Relaxed structures: H6AlO4I

In H6AlO4I, one Al atom in 4 was replaced by Ge, Sn or Hg. All runs used one cell of 48 atoms, in which the atoms and the lattice relaxed.

H6AlO4I (C2/c), relaxed in r2SCAN+D3(BJ):
{"group": "C2/c", "cell": {"a": 9.549, "b": 13.528, "c": 5.175, "beta": 121.9}, "sites": [["Al", "4e", 0, 0.0487, 0.25], ["H", "8f", 0.0899, 0.2118, 0.1196], ["H", "8f", 0.2238, 0.0719, 0.8136], ["H", "8f", 0.2455, 0.1452, 0.2999], ["I", "4e", 0, 0.3515, 0.75], ["O", "8f", 0.1223, 0.0392, 0.6697], ["O", "8f", 0.1389, 0.1597, 0.2747]]}

Ge substituting for Al in H6AlO4I (C2/c), 1 in 4, spin-polarized, relaxed in HSE06:
{"group": "C2", "cell": {"a": 9.674, "b": 14.459, "c": 9.663, "beta": 114.3}, "sites": [["Al", "2b", 0, 0.9173, 0.5], ["Al", "4c", 0.2421, 0.8227, 0.7476], ["Ge", "2a", 0, 0.4185, 0], ["H", "4c", 0.027, 0.0112, 0.2816], ["H", "4c", 0.0316, 0.307, 0.8089], ["H", "4c", 0.039, 0.5453, 0.7695], ["H", "4c", 0.0401, 0.8034, 0.3146], ["H", "4c", 0.0492, 0.5971, 0.1539], ["H", "4c", 0.058, 0.0739, 0.6483], ["H", "4c", 0.1827, 0.6703, 0.5931], ["H", "4c", 0.1934, 0.1656, 0.1059], ["H", "4c", 0.2122, 0.9411, 0.9363], ["H", "4c", 0.2165, 0.4413, 0.4296], ["H", "4c", 0.2245, 0.2327, 0.4695], ["H", "4c", 0.2246, 0.7289, 0.9666], ["I", "2a", 0, 0.0328, 0], ["I", "2b", 0, 0.5333, 0.5], ["I", "4c", 0.2295, 0.2201, 0.7379], ["O", "4c", 0.0127, 0.022, 0.3742], ["O", "4c", 0.0339, 0.834, 0.659], ["O", "4c", 0.0348, 0.5546, 0.8674], ["O", "4c", 0.0456, 0.3337, 0.1639], ["O", "4c", 0.2092, 0.9079, 0.5927], ["O", "4c", 0.2222, 0.3978, 0.0833], ["O", "4c", 0.2372, 0.7179, 0.8733], ["O", "4c", 0.2435, 0.2208, 0.3795]]}

Ge substituting for Al in H6AlO4I (C2/c), 1 in 4, spin-polarized, relaxed in PBEsol:
{"group": "C2", "cell": {"a": 9.532, "b": 14.174, "c": 9.508, "beta": 112.98}, "sites": [["Al", "2b", 0, 0.9189, 0.5], ["Al", "4c", 0.2419, 0.8223, 0.748], ["Ge", "2a", 0, 0.4218, 0], ["H", "4c", 0.0259, 0.013, 0.2758], ["H", "4c", 0.0326, 0.5425, 0.7647], ["H", "4c", 0.0344, 0.3042, 0.8055], ["H", "4c", 0.0448, 0.8012, 0.313], ["H", "4c", 0.0578, 0.5983, 0.1564], ["H", "4c", 0.0594, 0.0785, 0.6494], ["H", "4c", 0.1796, 0.6661, 0.5929], ["H", "4c", 0.1909, 0.1633, 0.1026], ["H", "4c", 0.2054, 0.9446, 0.9371], ["H", "4c", 0.2126, 0.4438, 0.4324], ["H", "4c", 0.2269, 0.7299, 0.974], ["H", "4c", 0.227, 0.2306, 0.4751], ["I", "2a", 0, 0.0347, 0], ["I", "2b", 0, 0.5313, 0.5], ["I", "4c", 0.2309, 0.2188, 0.7386], ["O", "4c", 0.0154, 0.0258, 0.3735], ["O", "4c", 0.0299, 0.555, 0.8662], ["O", "4c", 0.0318, 0.8341, 0.6609], ["O", "4c", 0.0454, 0.3332, 0.1672], ["O", "4c", 0.2106, 0.9089, 0.5906], ["O", "4c", 0.2257, 0.3993, 0.0817], ["O", "4c", 0.2346, 0.716, 0.8754], ["O", "4c", 0.2427, 0.2173, 0.3798]]}

Ge substituting for Al in H6AlO4I (C2/c), 1 in 4, spin-polarized, relaxed in r2SCAN:
{"group": "C2", "cell": {"a": 9.62, "b": 14.276, "c": 9.659, "beta": 114.47}, "sites": [["Al", "2b", 0, 0.9183, 0.5], ["Al", "4c", 0.2423, 0.8218, 0.7476], ["Ge", "2a", 0, 0.419, 0], ["H", "4c", 0.0303, 0.0117, 0.2832], ["H", "4c", 0.0345, 0.3067, 0.8102], ["H", "4c", 0.0423, 0.8023, 0.3161], ["H", "4c", 0.0448, 0.599, 0.1522], ["H", "4c", 0.0457, 0.5468, 0.773], ["H", "4c", 0.057, 0.0759, 0.6492], ["H", "4c", 0.1837, 0.6682, 0.5921], ["H", "4c", 0.1939, 0.1632, 0.106], ["H", "4c", 0.2112, 0.9431, 0.9343], ["H", "4c", 0.214, 0.443, 0.427], ["H", "4c", 0.2215, 0.7274, 0.9644], ["H", "4c", 0.2221, 0.232, 0.4688], ["I", "2a", 0, 0.0314, 0], ["I", "2b", 0, 0.5308, 0.5], ["I", "4c", 0.2307, 0.2203, 0.7385], ["O", "4c", 0.0156, 0.0237, 0.3756], ["O", "4c", 0.0325, 0.8333, 0.6578], ["O", "4c", 0.0419, 0.5572, 0.8712], ["O", "4c", 0.0441, 0.3326, 0.1626], ["O", "4c", 0.2107, 0.909, 0.5944], ["O", "4c", 0.2235, 0.3976, 0.0832], ["O", "4c", 0.2358, 0.7163, 0.8718], ["O", "4c", 0.2412, 0.2192, 0.3788]]}

Ge substituting for Al in H6AlO4I (C2/c), 1 in 4, spin-polarized, relaxed in r2SCAN+D3(BJ):
{"group": "C2", "cell": {"a": 9.575, "b": 14.073, "c": 9.62, "beta": 114.44}, "sites": [["Al", "2b", 0, 0.9193, 0.5], ["Al", "4c", 0.2425, 0.8213, 0.7475], ["Ge", "2a", 0, 0.4202, 0], ["H", "4c", 0.0317, 0.0133, 0.2831], ["H", "4c", 0.036, 0.3065, 0.81], ["H", "4c", 0.0432, 0.8022, 0.3153], ["H", "4c", 0.0442, 0.6008, 0.1531], ["H", "4c", 0.0469, 0.5466, 0.7729], ["H", "4c", 0.0573, 0.0785, 0.6505], ["H", "4c", 0.1837, 0.6659, 0.5909], ["H", "4c", 0.1926, 0.161, 0.1051], ["H", "4c", 0.2097, 0.944, 0.9343], ["H", "4c", 0.2127, 0.4437, 0.4276], ["H", "4c", 0.2207, 0.7259, 0.9642], ["H", "4c", 0.2218, 0.2309, 0.47], ["I", "2a", 0, 0.0293, 0], ["I", "2b", 0, 0.5272, 0.5], ["I", "4c", 0.2328, 0.2219, 0.7399], ["O", "4c", 0.0167, 0.026, 0.3757], ["O", "4c", 0.032, 0.8328, 0.6575], ["O", "4c", 0.043, 0.5581, 0.8712], ["O", "4c", 0.0435, 0.3322, 0.1627], ["O", "4c", 0.2113, 0.91, 0.5947], ["O", "4c", 0.2242, 0.3981, 0.0832], ["O", "4c", 0.236, 0.7146, 0.8716], ["O", "4c", 0.2403, 0.2174, 0.3794]]}

Sn substituting for Al in H6AlO4I (C2/c), 1 in 4, spin-polarized, relaxed in HSE06:
{"group": "C2", "cell": {"a": 9.845, "b": 14.52, "c": 9.692, "beta": 113.27}, "sites": [["Al", "2b", 0, 0.9136, 0.5], ["Al", "4c", 0.2397, 0.8221, 0.7439], ["H", "4c", 0.0151, 0.3045, 0.7897], ["H", "4c", 0.0255, 0.0086, 0.2812], ["H", "4c", 0.0301, 0.5534, 0.7618], ["H", "4c", 0.0368, 0.8005, 0.3135], ["H", "4c", 0.0581, 0.07, 0.6471], ["H", "4c", 0.0583, 0.6077, 0.1644], ["H", "4c", 0.1783, 0.6693, 0.5912], ["H", "4c", 0.1912, 0.167, 0.1075], ["H", "4c", 0.1941, 0.935, 0.9265], ["H", "4c", 0.2244, 0.4385, 0.4379], ["H", "4c", 0.2286, 0.2297, 0.4718], ["H", "4c", 0.2332, 0.7311, 0.9694], ["I", "2a", 0, 0.0333, 0], ["I", "2b", 0, 0.5308, 0.5], ["I", "4c", 0.2242, 0.219, 0.7342], ["O", "4c", 0.0112, 0.0187, 0.3737], ["O", "4c", 0.0243, 0.5651, 0.8584], ["O", "4c", 0.0351, 0.8306, 0.6582], ["O", "4c", 0.0556, 0.3343, 0.1788], ["O", "4c", 0.2035, 0.9053, 0.5861], ["O", "4c", 0.2334, 0.3987, 0.093], ["O", "4c", 0.24, 0.7184, 0.874], ["O", "4c", 0.2482, 0.2185, 0.3821], ["Sn", "2a", 0, 0.4304, 0]]}

Sn substituting for Al in H6AlO4I (C2/c), 1 in 4, spin-polarized, relaxed in PBEsol:
{"group": "C2", "cell": {"a": 9.676, "b": 14.293, "c": 9.518, "beta": 111.75}, "sites": [["Al", "2b", 0, 0.9154, 0.5], ["Al", "4c", 0.2386, 0.8214, 0.7438], ["H", "4c", 0.0185, 0.3, 0.7872], ["H", "4c", 0.0254, 0.0106, 0.2753], ["H", "4c", 0.0277, 0.552, 0.7587], ["H", "4c", 0.0432, 0.7988, 0.3124], ["H", "4c", 0.0593, 0.0742, 0.648], ["H", "4c", 0.0641, 0.6082, 0.1639], ["H", "4c", 0.1742, 0.6655, 0.5907], ["H", "4c", 0.1889, 0.9397, 0.9268], ["H", "4c", 0.19, 0.1652, 0.1041], ["H", "4c", 0.2194, 0.4409, 0.4391], ["H", "4c", 0.2312, 0.2276, 0.4777], ["H", "4c", 0.2329, 0.7324, 0.976], ["I", "2a", 0, 0.0374, 0], ["I", "2b", 0, 0.5295, 0.5], ["I", "4c", 0.2248, 0.2169, 0.7349], ["O", "4c", 0.014, 0.0222, 0.373], ["O", "4c", 0.0233, 0.5659, 0.8594], ["O", "4c", 0.0321, 0.831, 0.6602], ["O", "4c", 0.0552, 0.3331, 0.1829], ["O", "4c", 0.2052, 0.906, 0.5843], ["O", "4c", 0.2368, 0.717, 0.8764], ["O", "4c", 0.2369, 0.3993, 0.0904], ["O", "4c", 0.2485, 0.2153, 0.3828], ["Sn", "2a", 0, 0.431, 0]]}

Sn substituting for Al in H6AlO4I (C2/c), 1 in 4, spin-polarized, relaxed in r2SCAN:
{"group": "C2", "cell": {"a": 9.789, "b": 14.353, "c": 9.678, "beta": 113.5}, "sites": [["Al", "2b", 0, 0.9141, 0.5], ["Al", "4c", 0.2409, 0.8213, 0.7442], ["H", "4c", 0.0192, 0.3047, 0.792], ["H", "4c", 0.0284, 0.0091, 0.2825], ["H", "4c", 0.038, 0.7993, 0.314], ["H", "4c", 0.0404, 0.5545, 0.7658], ["H", "4c", 0.0493, 0.6102, 0.1621], ["H", "4c", 0.0586, 0.0712, 0.6486], ["H", "4c", 0.1799, 0.6677, 0.5901], ["H", "4c", 0.19, 0.1648, 0.1072], ["H", "4c", 0.1923, 0.9362, 0.925], ["H", "4c", 0.2219, 0.4399, 0.4359], ["H", "4c", 0.2258, 0.2293, 0.4714], ["H", "4c", 0.2321, 0.7296, 0.9681], ["I", "2a", 0, 0.0319, 0], ["I", "2b", 0, 0.5284, 0.5], ["I", "4c", 0.2271, 0.2185, 0.7364], ["O", "4c", 0.0131, 0.0199, 0.3747], ["O", "4c", 0.0346, 0.8294, 0.6573], ["O", "4c", 0.0354, 0.5677, 0.8629], ["O", "4c", 0.0531, 0.3343, 0.1773], ["O", "4c", 0.2051, 0.906, 0.5872], ["O", "4c", 0.2343, 0.3986, 0.0926], ["O", "4c", 0.2407, 0.7171, 0.8732], ["O", "4c", 0.2449, 0.2171, 0.3814], ["Sn", "2a", 0, 0.4327, 0]]}

Sn substituting for Al in H6AlO4I (C2/c), 1 in 4, spin-polarized, relaxed in r2SCAN+D3(BJ):
{"group": "C2", "cell": {"a": 9.74, "b": 14.153, "c": 9.634, "beta": 113.49}, "sites": [["Al", "2b", 0, 0.9147, 0.5], ["Al", "4c", 0.2413, 0.8205, 0.7447], ["H", "4c", 0.021, 0.3047, 0.7919], ["H", "4c", 0.03, 0.0105, 0.2824], ["H", "4c", 0.039, 0.799, 0.3131], ["H", "4c", 0.0417, 0.5552, 0.7652], ["H", "4c", 0.0489, 0.6126, 0.1637], ["H", "4c", 0.0586, 0.0736, 0.6496], ["H", "4c", 0.1799, 0.665, 0.5899], ["H", "4c", 0.1882, 0.1628, 0.105], ["H", "4c", 0.1911, 0.9374, 0.925], ["H", "4c", 0.2205, 0.4402, 0.4363], ["H", "4c", 0.2249, 0.2276, 0.4714], ["H", "4c", 0.2323, 0.7287, 0.9696], ["I", "2a", 0, 0.0301, 0], ["I", "2b", 0, 0.5245, 0.5], ["I", "4c", 0.2279, 0.2206, 0.7363], ["O", "4c", 0.0142, 0.0219, 0.3748], ["O", "4c", 0.0341, 0.8285, 0.6572], ["O", "4c", 0.0364, 0.5695, 0.8624], ["O", "4c", 0.0521, 0.3339, 0.1769], ["O", "4c", 0.2058, 0.9065, 0.5876], ["O", "4c", 0.2348, 0.3991, 0.0921], ["O", "4c", 0.2418, 0.7157, 0.8746], ["O", "4c", 0.2438, 0.2147, 0.3808], ["Sn", "2a", 0, 0.4342, 0]]}

Hg substituting for Al in H6AlO4I (C2/c), 1 in 4, spin-polarized, relaxed in HSE06:
{"group": "C2", "cell": {"a": 9.68, "b": 14.512, "c": 9.674, "beta": 110.96}, "sites": [["Al", "2b", 0, 0.9188, 0.5], ["Al", "4c", 0.2416, 0.8256, 0.7286], ["H", "4c", 0.0139, 0.2937, 0.7769], ["H", "4c", 0.0272, 0.0122, 0.2808], ["H", "4c", 0.0333, 0.8036, 0.3109], ["H", "4c", 0.0394, 0.5345, 0.7722], ["H", "4c", 0.042, 0.5936, 0.1498], ["H", "4c", 0.0643, 0.0723, 0.6508], ["H", "4c", 0.1715, 0.6723, 0.5795], ["H", "4c", 0.1955, 0.1691, 0.1214], ["H", "4c", 0.2095, 0.9475, 0.9202], ["H", "4c", 0.2232, 0.4442, 0.4486], ["H", "4c", 0.2283, 0.7348, 0.9561], ["H", "4c", 0.2343, 0.2308, 0.4891], ["Hg", "2a", 0, 0.4156, 0], ["I", "2a", 0, 0.0353, 0], ["I", "2b", 0, 0.5358, 0.5], ["I", "4c", 0.2439, 0.2107, 0.7555], ["O", "4c", 0.0101, 0.0236, 0.3724], ["O", "4c", 0.0372, 0.836, 0.6582], ["O", "4c", 0.0388, 0.5498, 0.8698], ["O", "4c", 0.0577, 0.3376, 0.2149], ["O", "4c", 0.2028, 0.9104, 0.5751], ["O", "4c", 0.2306, 0.401, 0.1032], ["O", "4c", 0.2402, 0.7227, 0.8623], ["O", "4c", 0.2462, 0.721, 0.6019]]}

Hg substituting for Al in H6AlO4I (C2/c), 1 in 4, spin-polarized, relaxed in PBEsol:
{"group": "C2", "cell": {"a": 9.406, "b": 14.351, "c": 9.504, "beta": 109.02}, "sites": [["Al", "2b", 0, 0.9202, 0.5], ["Al", "4c", 0.2432, 0.8256, 0.7276], ["H", "4c", 0.021, 0.2911, 0.7775], ["H", "4c", 0.029, 0.013, 0.2752], ["H", "4c", 0.0353, 0.594, 0.148], ["H", "4c", 0.0394, 0.8008, 0.3098], ["H", "4c", 0.0466, 0.5309, 0.7703], ["H", "4c", 0.0666, 0.0746, 0.6527], ["H", "4c", 0.1725, 0.6706, 0.5784], ["H", "4c", 0.1931, 0.1663, 0.1212], ["H", "4c", 0.2044, 0.9518, 0.9166], ["H", "4c", 0.2155, 0.448, 0.4498], ["H", "4c", 0.2303, 0.7357, 0.9605], ["H", "4c", 0.2321, 0.2311, 0.4966], ["Hg", "2a", 0, 0.415, 0], ["I", "2a", 0, 0.0389, 0], ["I", "2b", 0, 0.5391, 0.5], ["I", "4c", 0.2493, 0.2051, 0.7612], ["O", "4c", 0.0134, 0.0261, 0.3713], ["O", "4c", 0.0344, 0.8359, 0.6594], ["O", "4c", 0.0502, 0.5499, 0.8716], ["O", "4c", 0.0517, 0.3401, 0.2221], ["O", "4c", 0.2066, 0.9117, 0.5728], ["O", "4c", 0.2357, 0.3996, 0.1011], ["O", "4c", 0.241, 0.7218, 0.8627], ["O", "4c", 0.2484, 0.2198, 0.4]]}

Hg substituting for Al in H6AlO4I (C2/c), 1 in 4, spin-polarized, relaxed in r2SCAN:
{"group": "C2", "cell": {"a": 9.616, "b": 14.313, "c": 9.67, "beta": 110.43}, "sites": [["Al", "2b", 0, 0.9197, 0.5], ["Al", "4c", 0.2415, 0.8259, 0.7276], ["H", "4c", 0.0133, 0.2905, 0.7773], ["H", "4c", 0.0278, 0.5946, 0.1459], ["H", "4c", 0.033, 0.0131, 0.2832], ["H", "4c", 0.035, 0.8021, 0.3116], ["H", "4c", 0.0521, 0.5313, 0.778], ["H", "4c", 0.0641, 0.0736, 0.6526], ["H", "4c", 0.1712, 0.6718, 0.5762], ["H", "4c", 0.2002, 0.1663, 0.1246], ["H", "4c", 0.2088, 0.9528, 0.9119], ["H", "4c", 0.2215, 0.447, 0.4476], ["H", "4c", 0.2267, 0.7353, 0.954], ["H", "4c", 0.2309, 0.2311, 0.4894], ["Hg", "2a", 0, 0.4145, 0], ["I", "2a", 0, 0.0364, 0], ["I", "2b", 0, 0.5353, 0.5], ["I", "4c", 0.2496, 0.2076, 0.7605], ["O", "4c", 0.0136, 0.0256, 0.3738], ["O", "4c", 0.0356, 0.8351, 0.6564], ["O", "4c", 0.0539, 0.55, 0.8755], ["O", "4c", 0.057, 0.3381, 0.2198], ["O", "4c", 0.2035, 0.9123, 0.5753], ["O", "4c", 0.2349, 0.4005, 0.1047], ["O", "4c", 0.2379, 0.7221, 0.8598], ["O", "4c", 0.2486, 0.7201, 0.6013]]}

Hg substituting for Al in H6AlO4I (C2/c), 1 in 4, spin-polarized, relaxed in r2SCAN+D3(BJ):
{"group": "C2", "cell": {"a": 9.579, "b": 14.039, "c": 9.616, "beta": 110.35}, "sites": [["Al", "2b", 0, 0.9217, 0.5], ["Al", "4c", 0.2414, 0.8252, 0.7269], ["H", "4c", 0.0146, 0.2894, 0.7767], ["H", "4c", 0.0232, 0.5963, 0.1461], ["H", "4c", 0.0338, 0.016, 0.2825], ["H", "4c", 0.0357, 0.8026, 0.3098], ["H", "4c", 0.0549, 0.5294, 0.7783], ["H", "4c", 0.0649, 0.0775, 0.6542], ["H", "4c", 0.171, 0.669, 0.5744], ["H", "4c", 0.1995, 0.1629, 0.1243], ["H", "4c", 0.2107, 0.9555, 0.9113], ["H", "4c", 0.2204, 0.4484, 0.4486], ["H", "4c", 0.2253, 0.7333, 0.9531], ["H", "4c", 0.232, 0.2301, 0.4925], ["Hg", "2a", 0, 0.4133, 0], ["I", "2a", 0, 0.0342, 0], ["I", "2b", 0, 0.5313, 0.5], ["I", "4c", 0.246, 0.7095, 0.2355], ["O", "4c", 0.0142, 0.0293, 0.3734], ["O", "4c", 0.0352, 0.835, 0.6563], ["O", "4c", 0.0562, 0.338, 0.2212], ["O", "4c", 0.0577, 0.55, 0.8761], ["O", "4c", 0.2039, 0.9142, 0.5758], ["O", "4c", 0.2352, 0.4003, 0.1035], ["O", "4c", 0.2385, 0.7198, 0.8591], ["O", "4c", 0.2488, 0.7182, 0.5993]]}
